Relaxed structures: PtNi2CuAl4

In PtNi2CuAl4, one Ni atom in 8 (site 2 of 2) was replaced by Mn or Fe. All runs used one cell of 32 atoms, in which the atoms and the lattice relaxed.

PtNi2CuAl4 (Pmmm), relaxed in PBEsol (our DFT code):
{"group": "Pmmm", "cell": {"a": 2.94, "b": 5.794, "c": 5.949}, "sites": [["Al", "4v", 0.5, 0.254, 0.2339], ["Cu", "1g", 0, 0.5, 0.5], ["Ni", "1a", 0, 0, 0], ["Ni", "1e", 0, 0.5, 0], ["Pt", "1c", 0, 0, 0.5]]}

PtNi2CuAl4 (Pmmm), relaxed in GAM (VASP):
{"group": "Pmmm", "cell": {"a": 2.979, "b": 5.848, "c": 5.994}, "sites": [["Al", "4v", 0.5, 0.2537, 0.233], ["Cu", "1g", 0, 0.5, 0.5], ["Ni", "1a", 0, 0, 0], ["Ni", "1e", 0, 0.5, 0], ["Pt", "1c", 0, 0, 0.5]]}

PtNi2CuAl4 (Pmmm), relaxed in HSE12s (our DFT code):
{"group": "Pmmm", "cell": {"a": 2.937, "b": 5.786, "c": 5.99}, "sites": [["Al", "4v", 0.5, 0.2518, 0.2309], ["Cu", "1g", 0, 0.5, 0.5], ["Ni", "1a", 0, 0, 0], ["Ni", "1e", 0, 0.5, 0], ["Pt", "1c", 0, 0, 0.5]]}

PtNi2CuAl4 (Pmmm), relaxed in HSE06 (our DFT code):
{"group": "Pmmm", "cell": {"a": 2.945, "b": 5.803, "c": 5.982}, "sites": [["Al", "4v", 0.5, 0.2525, 0.2321], ["Cu", "1g", 0, 0.5, 0.5], ["Ni", "1a", 0, 0, 0], ["Ni", "1e", 0, 0.5, 0], ["Pt", "1c", 0, 0, 0.5]]}

Mn substituting for Ni (site 2 of 2) in PtNi2CuAl4 (Pmmm), 1 in 8, relaxed in PBEsol (our DFT code):
{"group": "Fmmm", "cell": {"a": 11.677, "b": 11.724, "c": 11.849}, "sites": [["Al", "32p", 0.1224, 0.1247, 0.3831], ["Al", "32p", 0.1232, 0.1248, 0.1166], ["Cu", "8c", 0, 0.25, 0.25], ["Cu", "8i", 0, 0, 0.2464], ["Mn", "4a", 0, 0, 0], ["Ni", "4b", 0, 0, 0.5], ["Ni", "8e", 0.25, 0.25, 0], ["Ni", "8g", 0.2481, 0, 0], ["Ni", "8h", 0, 0.2477, 0], ["Pt", "8d", 0.25, 0, 0.25], ["Pt", "8f", 0.25, 0.25, 0.25]]}

Mn substituting for Ni (site 2 of 2) in PtNi2CuAl4 (Pmmm), 1 in 8, relaxed in GAM (VASP):
{"group": "Fmmm", "cell": {"a": 11.767, "b": 11.869, "c": 11.954}, "sites": [["Al", "32p", 0.1226, 0.1248, 0.3837], ["Al", "32p", 0.1231, 0.1246, 0.1161], ["Cu", "8c", 0, 0.25, 0.25], ["Cu", "8i", 0, 0, 0.2479], ["Mn", "4a", 0, 0, 0], ["Ni", "4b", 0, 0, 0.5], ["Ni", "8e", 0.25, 0.25, 0], ["Ni", "8g", 0.2485, 0, 0], ["Ni", "8h", 0, 0.248, 0], ["Pt", "8d", 0.25, 0, 0.25], ["Pt", "8f", 0.25, 0.25, 0.25]]}

Mn substituting for Ni (site 2 of 2) in PtNi2CuAl4 (Pmmm), 1 in 8, relaxed in HSE12s (our DFT code):
{"group": "Fmmm", "cell": {"a": 11.67, "b": 11.692, "c": 11.949}, "sites": [["Al", "32p", 0.1232, 0.1243, 0.3846], ["Al", "32p", 0.1247, 0.1251, 0.1153], ["Cu", "8c", 0, 0.25, 0.25], ["Cu", "8i", 0, 0, 0.2454], ["Mn", "4a", 0, 0, 0], ["Ni", "4b", 0, 0, 0.5], ["Ni", "8e", 0.25, 0.25, 0], ["Ni", "8g", 0.2471, 0, 0], ["Ni", "8h", 0, 0.247, 0], ["Pt", "8d", 0.25, 0, 0.25], ["Pt", "8f", 0.25, 0.25, 0.25]]}

Mn substituting for Ni (site 2 of 2) in PtNi2CuAl4 (Pmmm), 1 in 8, relaxed in HSE06 (our DFT code):
{"group": "Fmmm", "cell": {"a": 11.697, "b": 11.713, "c": 11.939}, "sites": [["Al", "32p", 0.123, 0.1244, 0.3841], ["Al", "32p", 0.1242, 0.1247, 0.1154], ["Cu", "8c", 0, 0.25, 0.25], ["Cu", "8i", 0, 0, 0.2453], ["Mn", "4a", 0, 0, 0], ["Ni", "4b", 0, 0, 0.5], ["Ni", "8e", 0.25, 0.25, 0], ["Ni", "8g", 0.2472, 0, 0], ["Ni", "8h", 0, 0.247, 0], ["Pt", "8d", 0.25, 0, 0.25], ["Pt", "8f", 0.25, 0.25, 0.25]]}

Fe substituting for Ni (site 2 of 2) in PtNi2CuAl4 (Pmmm), 1 in 8, spin-polarized, relaxed in PBEsol (our DFT code):
{"group": "Fmmm", "cell": {"a": 11.616, "b": 11.702, "c": 11.908}, "sites": [["Al", "32p", 0.1227, 0.1249, 0.3832], ["Al", "32p", 0.1228, 0.1245, 0.1164], ["Cu", "8c", 0, 0.25, 0.25], ["Cu", "8i", 0, 0, 0.248], ["Fe", "4a", 0, 0, 0], ["Ni", "4b", 0, 0, 0.5], ["Ni", "8e", 0.25, 0.25, 0], ["Ni", "8g", 0.2485, 0, 0], ["Ni", "8h", 0, 0.2481, 0], ["Pt", "8d", 0.25, 0, 0.25], ["Pt", "8f", 0.25, 0.25, 0.25]]}

Fe substituting for Ni (site 2 of 2) in PtNi2CuAl4 (Pmmm), 1 in 8, spin-polarized, relaxed in GAM (VASP) (doubtful):
{"group": "Fmmm", "cell": {"a": 11.755, "b": 11.896, "c": 11.971}, "sites": [["Al", "32p", 0.1228, 0.1248, 0.3836], ["Al", "32p", 0.1234, 0.1251, 0.1163], ["Cu", "8c", 0, 0.25, 0.25], ["Cu", "8i", 0, 0, 0.2487], ["Fe", "4a", 0, 0, 0], ["Ni", "4b", 0, 0, 0.5], ["Ni", "8e", 0.25, 0.25, 0], ["Ni", "8g", 0.2497, 0, 0], ["Ni", "8h", 0, 0.2493, 0], ["Pt", "8d", 0.25, 0, 0.25], ["Pt", "8f", 0.25, 0.25, 0.25]]}

Fe substituting for Ni (site 2 of 2) in PtNi2CuAl4 (Pmmm), 1 in 8, spin-polarized, relaxed in HSE12s (our DFT code) (doubtful):
{"group": "Fmmm", "cell": {"a": 11.718, "b": 11.734, "c": 11.972}, "sites": [["Al", "32p", 0.123, 0.1244, 0.3845], ["Al", "32p", 0.1277, 0.1268, 0.1166], ["Cu", "8c", 0, 0.25, 0.25], ["Cu", "8i", 0, 0, 0.2457], ["Fe", "4a", 0, 0, 0], ["Ni", "4b", 0, 0, 0.5], ["Ni", "8e", 0.25, 0.25, 0], ["Ni", "8g", 0.2488, 0, 0.5], ["Ni", "8h", 0, 0.2472, 0], ["Pt", "8d", 0.25, 0, 0.25], ["Pt", "8f", 0.25, 0.25, 0.25]]}

Fe substituting for Ni (site 2 of 2) in PtNi2CuAl4 (Pmmm), 1 in 8, spin-polarized, relaxed in HSE06 (our DFT code) (doubtful):
{"group": "Fmmm", "cell": {"a": 11.689, "b": 11.714, "c": 11.993}, "sites": [["Al", "32p", 0.1234, 0.1246, 0.384], ["Al", "32p", 0.1243, 0.1254, 0.1157], ["Cu", "8c", 0, 0.25, 0.25], ["Cu", "8i", 0, 0, 0.2479], ["Fe", "4a", 0, 0, 0], ["Ni", "4b", 0, 0, 0.5], ["Ni", "8e", 0.25, 0.25, 0], ["Ni", "8g", 0.2493, 0, 0.5], ["Ni", "8h", 0, 0.2491, 0.5], ["Pt", "8d", 0.25, 0, 0.25], ["Pt", "8f", 0.25, 0.25, 0.25]]}
